Crystal record: Hf4AgZnAl6 (C2/m)

The starting structure is that of Hf2AgAl3 (R-3m), with half of the Ag replaced by Zn in one ordered arrangement.

How was it computed?
GPAW relaxed the cell in PBEsol, with GPAW's PBE PAW data sets, plane waves to 500 eV, Gaussian smearing of 0.1 eV. That geometry also served for LAK (VASP). A copy was also relaxed with the machine-learned potential MACE-MPA-0.

Computing times, on virtual CPUs of a shared server
Method | k-points | One run
PBEsol (GPAW) | 7×7×4 | 3 min on 6 CPUs
LAK (VASP) | 7×7×4 | not given
MACE-MPA-0 | n/a | under 1 s on 1 CPU
One run is the wall time to compute the 12-atom cell from scratch, at fixed geometry with those k-points, plus any analysis of its bands, orbitals and charges, which differs between methods.

The density of states is a broadened average over interpolated bands, and can be 20% or more from the value at the Fermi level itself. The k-mesh alone can make changes of about 3% in the density of states, so its trend here is hardly resolved.

Where are the atoms?
The crystal is monoclinic (C2/m). Its primitive cell in extended XYZ format, in Å:
12
Lattice="-2.6362 4.4784 -0.0005 2.6362 4.4784 -0.0005 0 -3.0995 -8.5948" pbc="T T T"
Al -1.318 2.239 0
Al 0 1.453 -2.144
Al 1.318 2.239 0
Al 1.318 0.689 -4.298
Al 0 4.405 -6.451
Al -1.318 0.689 -4.298
Zn 0 0 0
Ag 0 2.929 -4.298
Hf 0 7.418 -2.651
Hf 0 4.478 -1.592
Hf 0 1.379 -7.004
Hf 0 -1.56 -5.944

What does the calculation predict?
Method | Formation energy (eV/atom) | Volume per atom (Å³) | Bulk modulus (GPa) | Density of states within 0.4 eV of E_F (states/eV per atom)
PBEsol | −0.422 | 16.91 | n/a | 0.56
MACE-MPA-0 | −0.397 | 17.43 | 138 | n/a
LAK | n/a | n/a | n/a | 0.49

It has no band gap in PBEsol, and the states at the Fermi level are mainly Hf d.

What is known of its stability?
At 0 K, MACE-MPA-0 finds no imaginary vibration in a supercell of 48 atoms.